Orthorhombic Cd2CoBiO6 from first principles

The starting structure is that of Cd2BiVO6 (Cmc21), with V replaced by Co.

Method
VASP relaxed the atoms and the lattice in PBE+U, with PBE PAW potentials (O, Co, Cd, Bi), a 520 eV cutoff, Gaussian smearing of 0.05 eV, U = 3.32 eV on Co d and 3×3×4 k-points along the computed cell's own vectors. r2SCAN was run once at that geometry, with no U, from the same starting spins. The spins are collinear and spin–orbit coupling is left out, so no moment has an orbital part. An atom's moment is the part within a sphere round it, so the atoms' moments needn't add up to the cell's. In a test, such moments on V to Ni lay typically 0.2 to 0.4 μB from measured ordered moments. In a test, a search of spin orders like the one below ended with antiparallel spins for three in four known antiferromagnets, and with parallel ones for seven in eight ferromagnets.

Computing times, on virtual CPUs of a shared Intel Xeon server
Method | k-points | Work | Runs | Total CPU time
PBE+U (VASP) | 3×3×4 | 1 cell of 20 atoms, relaxed | 14 | 3.1 h
r2SCAN (VASP) | 3×3×4 | 1 cell of 20 atoms, fixed geometry | 1 | 48 min
A total includes any relaxation, mostly from another method's geometry, and further runs for band edges, spin states, other properties or references, whose cells and meshes can differ.

In a metal, r2SCAN tends to overstate moments. The PBE+U formation energy is against the pure elements, each relaxed by the same method but with no U on Co. It includes the fitted corrections of Wang et al. (2021) that the Materials Project uses: −0.687 eV for each O and −1.638 eV for each Co. In a test on known compounds, such values lay typically 0.05 eV per atom from measured enthalpies, and over 0.18 in one case of ten. It doesn't show whether the crystal is stable against other compounds.

Results
Property | Method and value
Net spin moment of the 20-atom cell | PBE+U gives 7.95 μB, r2SCAN gives 8.06 μB
Formation energy | PBE+U gives −1.312 eV/atom
Volume | PBE+U gives 13.56 Å³ per atom

In PBE+U the state given has parallel spins, and no gap or one of under 0.1 eV. Its spins started with sizes of 0.6 μB on Co. The crystal was first relaxed from a start with parallel spins, and one other pattern of signs was then tried at that geometry. The first state is the one given. The other had antiparallel spins that cancel, and lay within 1 meV per atom of Co of it, above or below. So small a difference leaves the true order open. The relaxation kept the symmetry of the atoms and their starting spins. Any distortions of under 0.02 Å were then averaged out.

Structure
The crystal is orthorhombic, Cmc21 (No. 36), with a = 9.074 Å, b = 10.943 Å, c = 5.463 Å. These and the sites are of the conventional cell, and the computed one has 20 atoms.

Element | Site | Position | Spin moment in PBE+U (μB) | Spin moment in r2SCAN (μB)
O | 8b | 0.3556, 0.2333, 0.1916 | 0.17 | 0.20
O | 8b | 0.1489, 0.4763, 0.1854 | 0.00 | −0.04
O | 4a | 0, 0.2280, 0.1622 | 0.16 | 0.20
O | 4a | 0, 0.0312, 0.5265 | 0.33 | 0.42
Co | 4a | 0, 0.1896, 0.4879 | 2.91 | 2.90
Cd | 8b | 0.3075, 0.3911, 0.4743 | 0.02 | 0.02
Bi | 4a | 0, 0.6061, 0.4107 | 0.00 | −0.03